Relaxed structures: Hf4S5Se3

In Hf4S5Se3, one Hf atom in 12 (site 2 of 4) was replaced by Sc or Nb. All runs used one cell of 36 atoms, in which the atoms and the lattice relaxed.

Hf4S5Se3 (P3m1), relaxed in r2SCAN+rVV10:
{"group": "P3m1", "cell": {"a": 3.675, "c": 24.03}, "sites": [["Hf", "1b", "1/3", "2/3", 0.0027], ["Hf", "1b", "1/3", "2/3", 0.2549], ["Hf", "1b", "1/3", "2/3", 0.4961], ["Hf", "1b", "1/3", "2/3", 0.7494], ["S", "1a", 0, 0, 0.4381], ["S", "1a", 0, 0, 0.6904], ["S", "1c", "2/3", "1/3", 0.0607], ["S", "1c", "2/3", "1/3", 0.3129], ["S", "1c", "2/3", "1/3", 0.8084], ["Se", "1a", 0, 0, 0.1878], ["Se", "1a", 0, 0, 0.9356], ["Se", "1c", "2/3", "1/3", 0.5632]]}

Sc substituting for Hf (site 2 of 4) in Hf4S5Se3 (P3m1), 1 in 12, spin-polarized, relaxed in r2SCAN+D3(BJ):
{"group": "P31m", "cell": {"a": 6.349, "c": 24.058}, "sites": [["Hf", "1a", 0, 0, 0.0028], ["Hf", "1a", 0, 0, 0.4956], ["Hf", "1a", 0, 0, 0.7492], ["Hf", "2b", "1/3", "2/3", 0.0028], ["Hf", "2b", "1/3", "2/3", 0.2564], ["Hf", "2b", "1/3", "2/3", 0.4955], ["Hf", "2b", "1/3", "2/3", 0.7492], ["S", "3c", 0, 0.3333, 0.4379], ["S", "3c", 0, 0.3333, 0.6902], ["S", "3c", 0, 0.6613, 0.3135], ["S", "3c", 0, 0.6667, 0.8083], ["S", "3c", 0, 0.6667, 0.0605], ["Sc", "1a", 0, 0, 0.2564], ["Se", "3c", 0, 0.3333, 0.9354], ["Se", "3c", 0, 0.3364, 0.1872], ["Se", "3c", 0, 0.6666, 0.563]]}

Sc substituting for Hf (site 2 of 4) in Hf4S5Se3 (P3m1), 1 in 12, spin-polarized, relaxed in rVV10:
{"group": "P31m", "cell": {"a": 6.422, "c": 23.941}, "sites": [["Hf", "1a", 0, 0, 0.003], ["Hf", "1a", 0, 0, 0.4953], ["Hf", "1a", 0, 0, 0.7493], ["Hf", "2b", "1/3", "2/3", 0.003], ["Hf", "2b", "1/3", "2/3", 0.2566], ["Hf", "2b", "1/3", "2/3", 0.4953], ["Hf", "2b", "1/3", "2/3", 0.7493], ["S", "3c", 0, 0.3333, 0.4368], ["S", "3c", 0, 0.3333, 0.6892], ["S", "3c", 0, 0.662, 0.3145], ["S", "3c", 0, 0.6666, 0.0616], ["S", "3c", 0, "2/3", 0.8093], ["Sc", "1a", 0, 0, 0.2567], ["Se", "3c", 0, 0.3333, 0.9338], ["Se", "3c", 0, 0.3353, 0.1859], ["Se", "3c", 0, 0.6666, 0.5646]]}

Sc substituting for Hf (site 2 of 4) in Hf4S5Se3 (P3m1), 1 in 12, spin-polarized, relaxed in r2SCAN+rVV10:
{"group": "P31m", "cell": {"a": 6.351, "c": 24.071}, "sites": [["Hf", "1a", 0, 0, 0.0027], ["Hf", "1a", 0, 0, 0.4958], ["Hf", "1a", 0, 0, 0.7492], ["Hf", "2b", "1/3", "2/3", 0.0027], ["Hf", "2b", "1/3", "2/3", 0.2563], ["Hf", "2b", "1/3", "2/3", 0.4957], ["Hf", "2b", "1/3", "2/3", 0.7492], ["S", "3c", 0, 0.3333, 0.438], ["S", "3c", 0, 0.3333, 0.6902], ["S", "3c", 0, 0.6612, 0.3136], ["S", "3c", 0, 0.6667, 0.0604], ["S", "3c", 0, 0.6667, 0.8083], ["Sc", "1a", 0, 0, 0.2564], ["Se", "3c", 0, 0.3333, 0.9352], ["Se", "3c", 0, 0.3364, 0.1871], ["Se", "3c", 0, 0.6666, 0.5632]]}

Nb substituting for Hf (site 2 of 4) in Hf4S5Se3 (P3m1), 1 in 12, spin-polarized, relaxed in r2SCAN+D3(BJ):
{"group": "P31m", "cell": {"a": 6.335, "c": 24.012}, "sites": [["Hf", "1a", 0, 0, 0.0033], ["Hf", "1a", 0, 0, 0.4953], ["Hf", "1a", 0, 0, 0.7493], ["Hf", "2b", "1/3", "2/3", 0.0033], ["Hf", "2b", "1/3", "2/3", 0.2556], ["Hf", "2b", "1/3", "2/3", 0.4953], ["Hf", "2b", "1/3", "2/3", 0.7493], ["Nb", "1a", 0, 0, 0.2544], ["S", "3c", 0, 0.3333, 0.69], ["S", "3c", 0, 0.3334, 0.437], ["S", "3c", 0, 0.6667, 0.8086], ["S", "3c", 0, 0.6667, 0.0616], ["S", "3c", 0, 0.6713, 0.313], ["Se", "3c", 0, 0.3296, 0.1881], ["Se", "3c", 0, 0.3333, 0.9359], ["Se", "3c", 0, 0.6667, 0.5627]]}

Nb substituting for Hf (site 2 of 4) in Hf4S5Se3 (P3m1), 1 in 12, spin-polarized, relaxed in rVV10:
{"group": "P31m", "cell": {"a": 6.397, "c": 23.968}, "sites": [["Hf", "1a", 0, 0, 0.0034], ["Hf", "1a", 0, 0, 0.4951], ["Hf", "1a", 0, 0, 0.7493], ["Hf", "2b", "1/3", "2/3", 0.0034], ["Hf", "2b", "1/3", "2/3", 0.2564], ["Hf", "2b", "1/3", "2/3", 0.4952], ["Hf", "2b", "1/3", "2/3", 0.7493], ["Nb", "1a", 0, 0, 0.2537], ["S", "3c", 0, 0.3333, 0.6891], ["S", "3c", 0, 0.3334, 0.4361], ["S", "3c", 0, 0.6667, 0.0626], ["S", "3c", 0, 0.6667, 0.8096], ["S", "3c", 0, 0.6734, 0.3143], ["Se", "3c", 0, 0.3295, 0.1866], ["Se", "3c", 0, 0.3333, 0.9344], ["Se", "3c", 0, 0.6668, 0.5642]]}

Nb substituting for Hf (site 2 of 4) in Hf4S5Se3 (P3m1), 1 in 12, spin-polarized, relaxed in r2SCAN+rVV10:
{"group": "P31m", "cell": {"a": 6.337, "c": 24.025}, "sites": [["Hf", "1a", 0, 0, 0.0032], ["Hf", "1a", 0, 0, 0.4954], ["Hf", "1a", 0, 0, 0.7493], ["Hf", "2b", "1/3", "2/3", 0.0032], ["Hf", "2b", "1/3", "2/3", 0.2555], ["Hf", "2b", "1/3", "2/3", 0.4955], ["Hf", "2b", "1/3", "2/3", 0.7493], ["Nb", "1a", 0, 0, 0.2544], ["S", "3c", 0, 0.3333, 0.69], ["S", "3c", 0, 0.3334, 0.4371], ["S", "3c", 0, 0.6667, 0.8087], ["S", "3c", 0, 0.6667, 0.0615], ["S", "3c", 0, 0.6713, 0.313], ["Se", "3c", 0, 0.3296, 0.188], ["Se", "3c", 0, 0.3333, 0.9358], ["Se", "3c", 0, 0.6667, 0.5629]]}
